Computed properties of HfTiTl4Al6 (I-42m)

This crystal was derived from HfGa2Al3 (P-4m2) by replacing 50% of the Hf by Ti in an ordered pattern, then replacing Ga by Tl.

How was it computed?
Structure relaxed by r2SCAN in our DFT code. Relaxed separately: the hybrid HSE06 (our DFT code), PBEsol (our DFT code) and the machine-learned potential PET-MAD-S 1.6.

Computing times, on virtual CPUs of a shared AMD EPYC server
Method | k-points | One run
r2SCAN (our DFT code) | 6×6×6 | 1.7 min on 1 CPU
r2SCAN (VASP) | 6×6×6 | not given
PBEsol (our DFT code) | 6×6×6 | 53 s on 1 CPU
v2-sregTM (VASP) | 6×6×6 | not given
r2SCAN+D3(BJ)-ATM (our DFT code) | 6×6×6 | 64 s on 1 CPU
HSE06 (our DFT code) | 6×6×6 | 2.6 min on 8 CPUs
PET-MAD-S 1.6 | n/a | under 1 s on 1 CPU
One run is the wall time to compute the 12-atom cell from scratch, at fixed geometry with those k-points, plus any analysis of its bands, orbitals and charges, which differs between methods.

HSE06 tends to make a metal's bands too wide and its moments too large, so a GGA is often nearer to measurement. The density of states is a broadened average over interpolated bands, and can be 20% or more from the value at the Fermi level itself.

What does the calculation predict?
Property | Method and value
Formation energy (eV/atom) | r2SCAN gives 0.038, HSE06 gives 0.024, PBEsol gives 0.015, PET-MAD-S 1.6 gives 0.021
Volume per atom (Å³) | r2SCAN gives 20.69, HSE06 gives 20.74, PBEsol gives 20.23, PET-MAD-S 1.6 gives 20.38
Bulk modulus (GPa) | PET-MAD-S 1.6 gives 68
Density of states within 0.4 eV of E_F (states/eV per atom) | r2SCAN gives 0.42, HSE06 gives 0.34, PBEsol gives 0.49
Highest phonon at Γ (cm⁻¹) | PBEsol gives 281, PET-MAD-S 1.6 gives 293

It has no band gap in r2SCAN. It has none in HSE06 either.

What is known of its stability?
At 0 K, PBEsol finds no imaginary vibration at the zone centre. In r2SCAN it is unstable against its elements.

Where are the atoms?
Tetragonal, I-42m (No. 121), with a = 5.986 Å, c = 13.861 Å
Al 4c (0, 1/2, 0), 8i (0.256, 0.256, 0.3664)
Tl 8i (0.251, 0.251, 0.1673)
Ti 2a (0, 0, 0)
Hf 2b (0, 0, 1/2)